Crystal record: YV2Ga2 (I4/mmm)

YV2Ga2 was derived from YV2Ge2 (I4/mmm) by replacing Ge by Ga.

r2SCAN: meta-GGA DFT (our DFT code), gave the structure
HSE06: hybrid DFT (our DFT code), relaxed for itself
PBEsol: plane-wave DFT (our DFT code), relaxed for itself
SevenNet-0: machine-learned potential, relaxed for itself

Computing times, on virtual CPUs of a shared AMD EPYC server
Method | k-points | One run
r2SCAN (our DFT code) | 9×9×9 | 27 s on 1 CPU
PBEsol (our DFT code) | 9×9×9 | 31 s on 1 CPU
LAK (VASP) | 9×9×9 | not given
OFR2 (VASP) | 9×9×9 | not given
HSE06 (our DFT code) | 7×7×7 | 67 s on 4 CPUs
SevenNet-0 | n/a | under 1 s on 1 CPU
One run is the wall time to compute the 5-atom cell from scratch, at fixed geometry with those k-points, plus any analysis of its bands, orbitals and charges, which differs between methods.

HSE06 tends to make a metal's bands too wide and its moments too large, so a GGA is often nearer to measurement. The density of states is a broadened average over interpolated bands, and can be 20% or more from the value at the Fermi level itself.

The crystal is tetragonal (I4/mmm). Its primitive cell in fractional coordinates:
a, b, c = 3.832, 3.832, 6.547 Å; α, β, γ = 107.02°, 72.98°, 90°
V 0.75 0.75 0.5
V 0.25 0.25 0.5
Ga 0.3938 0.6062 0.2125
Ga 0.6062 0.3938 0.7875
Y 0 0 0

Property | Method and value
Formation energy (eV/atom) | r2SCAN gives −0.346, HSE06 gives −0.335, PBEsol gives −0.311, SevenNet-0 gives −0.323
Volume per atom (Å³) | r2SCAN gives 17.50, HSE06 gives 17.38, PBEsol gives 17.02, SevenNet-0 gives 17.81
Bulk modulus (GPa) | HSE06 gives 117
Density of states at E_F (states/eV per atom) | r2SCAN gives 0.90, HSE06 gives 0.74, PBEsol gives 0.97
Highest phonon at Γ (cm⁻¹) | r2SCAN gives 276, HSE06 gives 271, PBEsol gives 277, SevenNet-0 gives 264

It has no band gap in r2SCAN, and the states at the Fermi level are mainly V d. It has none in HSE06 either.

At 0 K, r2SCAN finds no imaginary vibration at the zone centre, though SevenNet-0 finds almost no stiffness against one strain.